Relaxed structures: Ga5AlP6

In Ga5AlP6, one P atom in 12 (next to 4 Ga) was replaced by C or Si. All runs used one cell of 24 atoms, in which the atoms and the lattice relaxed.

C substituting for P (next to 4 Ga) in Ga5AlP6 (C222), 1 in 12, relaxed in r2SCAN:
24
Lattice="1.6851 -5.1014 5.3844 -1.6851 5.1014 5.3844 -6.8279 -5.1309 0" pbc="T T T"
Ga 0 0 0.049
P -5.923 -3.424 1.389
P -0.905 -1.707 1.389
Ga -4.144 -4.049 2.864
Ga -2.683 -1.081 2.864
P -5.093 -5.909 4.02
C -3.414 -2.565 4.03
P -1.735 0.778 4.02
P -0.025 -4.21 4.051
P -6.803 -0.921 4.051
Ga -1.937 -3.314 5.212
Ga -4.891 -1.817 5.212
Ga -3.437 -6.804 5.408
Ga 0 0 5.393
Ga -3.391 1.674 5.408
P -2.537 -5.105 6.729
P -5.926 -3.397 6.674
P -0.902 -1.734 6.674
P -4.29 -0.026 6.729
Ga -4.278 -4.302 8.071
Al 0.802 -2.584 8.059
Al -7.63 -2.546 8.059
Ga -2.55 -0.829 8.071
P -3.414 -2.565 9.416

C substituting for P (next to 4 Ga) in Ga5AlP6 (C222), 1 in 12, relaxed in PBEsol:
24
Lattice="1.6793 -5.0871 5.3701 -1.6793 5.0871 5.3701 -6.8132 -5.1194 0" pbc="T T T"
Ga 0 0 0.051
P -5.904 -3.419 1.387
P -0.909 -1.7 1.387
Ga -4.133 -4.037 2.858
Ga -2.68 -1.083 2.858
P -5.081 -5.89 4.007
P -0.027 -4.198 4.045
C -3.407 -2.56 4.02
P -6.786 -0.922 4.045
P -1.732 0.771 4.007
Ga -1.938 -3.306 5.196
Ga -4.876 -1.814 5.196
Ga -3.431 -6.785 5.395
Ga 0 0 5.379
Ga -3.382 1.666 5.395
P -2.526 -5.089 6.712
P -5.91 -3.387 6.652
P -0.904 -1.732 6.652
P -4.287 -0.03 6.712
Ga -4.27 -4.294 8.05
Al 0.798 -2.577 8.036
Al -7.611 -2.542 8.036
Ga -2.543 -0.825 8.05
P -3.407 -2.56 9.39

Si substituting for P (next to 4 Ga) in Ga5AlP6 (C222), 1 in 12, relaxed in r2SCAN:
24
Lattice="1.7202 -5.1646 5.4487 -1.7202 5.1646 5.4487 -6.9914 -5.202 0" pbc="T T T"
P -6.124 -3.484 1.34
P -0.867 -1.718 1.34
Ga -4.413 -4.341 2.726
Al -7.831 -2.601 2.731
Al 0.839 -2.601 2.731
Ga -2.579 -0.861 2.726
P -5.267 -6.079 4.087
P -0.03 -4.329 4.088
Si -3.496 -2.601 4.081
P -6.962 -0.873 4.088
P -1.725 0.877 4.087
Ga -3.508 -6.908 5.449
Ga -3.483 1.706 5.449
Ga -1.732 -3.442 5.457
Ga -5.259 -1.76 5.457
Ga 0 0 5.456
P -2.627 -5.182 6.813
P -6.122 -3.478 6.83
P -0.869 -1.724 6.83
P -4.365 -0.02 6.813
Ga -4.36 -4.324 8.17
Ga -2.631 -0.878 8.17
P -3.496 -2.601 9.533
Ga 0 0 10.87

Si substituting for P (next to 4 Ga) in Ga5AlP6 (C222), 1 in 12, relaxed in PBEsol:
24
Lattice="1.7157 -5.1524 5.4366 -1.7157 5.1524 5.4366 -6.9737 -5.1899 0" pbc="T T T"
P -6.107 -3.478 1.333
P -0.866 -1.712 1.333
Ga -4.402 -4.332 2.719
Al -7.809 -2.594 2.725
Al 0.835 -2.596 2.725
Ga -2.571 -0.858 2.719
P -5.252 -6.064 4.08
P -0.034 -4.322 4.081
Si -3.487 -2.595 4.07
P -6.94 -0.868 4.081
P -1.721 0.874 4.08
Ga -3.498 -6.891 5.437
Ga -1.73 -3.435 5.447
Ga -5.244 -1.755 5.447
Ga 0 0 5.444
Ga -3.476 1.701 5.437
P -2.617 -5.17 6.798
P -6.104 -3.471 6.814
P -0.869 -1.719 6.814
P -4.356 -0.02 6.798
Ga -4.347 -4.314 8.151
Ga -2.627 -0.876 8.151
P -3.487 -2.595 9.511
Ga 0 0 10.842
